Relaxed structures: AgCuIn4

In AgCuIn4, every Ag atom was replaced by Ni, Pd or Au. Each began in the structure of AgCuIn4, and the atoms and the lattice relaxed within its symmetry.

NiCuIn4 (I422), held on the lattice of AgCuIn4, relaxed in PBEsol (VASP):
{"group": "I422", "cell": {"a": 6.774, "c": 5.347}, "sites": [["Cu", "2a", 0, 0, 0], ["In", "8j", 0.1676, 0.3324, 0.75], ["Ni", "2b", 0, 0, 0.5]]}
